Cubic CuPtMn2 from first principles

This crystal was derived from FeCoNi2 (F-43m; itself made from Ni3Fe by substitution) by replacing Co by Pt, then replacing Ni by Mn, then replacing Fe by Cu.

GPAW relaxed the cell in PBEsol, with GPAW's PBE PAW data sets, plane waves to 550 eV, Gaussian smearing of 0.1 eV. A copy was also relaxed with the machine-learned potential MACE-MPA-0.

Computing times, on virtual CPUs of a shared server
Method | k-points | One run
PBEsol (GPAW) | 12×12×12 | 2.5 min on 2 CPUs
MACE-MPA-0 | n/a | under 1 s on 1 CPU
One run is the wall time to compute the 4-atom cell from scratch, at fixed geometry with those k-points, plus any analysis of its bands, orbitals and charges, which differs between methods.

A machine-learned potential finds that this structure, once disturbed, distorts and gains at least 51 meV per atom. The density of states is a broadened average over interpolated bands, and can be 20% or more from the value at the Fermi level itself. The orbitals' densities at the program's own Fermi level add up to more than the PBEsol density of states. Two such values in three are over 10% too low, and some by half. The formation energy's elemental references include antiferromagnetic fcc Mn. The Fermi velocity is from interpolated bands, which at times puts it 10 to 20% too low. Bulk CuPtMn2 was computed with parallel spins. At its relaxed geometry under PBEsol, one antiparallel start ends about 235 meV per magnetic atom lower, so the moment, gap and stability given are not the ground state's.

The crystal is cubic, F-43m (No. 216), with a = 5.958 Å. Its sites are Cu 4a (0, 0, 0); Pt 4c (1/4, 1/4, 1/4); Mn 4d (1/4, 1/4, 3/4), 4b (0, 0, 1/2).

Property | PBEsol | MACE-MPA-0
Formation energy (eV/atom) | 0.078 | −0.088
Spin moment per atom (μB) | 1.76 | n/a
Volume per atom (Å³) | 13.22 | 13.75
Density of states at E_F (states/eV per atom) | 0.56 | n/a
Mean Fermi velocity (10⁵ m/s) | 2.3 | n/a

It has no band gap in PBEsol, and the states at the Fermi level are mainly Mn d.

At 0 K, MACE-MPA-0 finds it unstable against strain. In PBEsol it is unstable against its elements.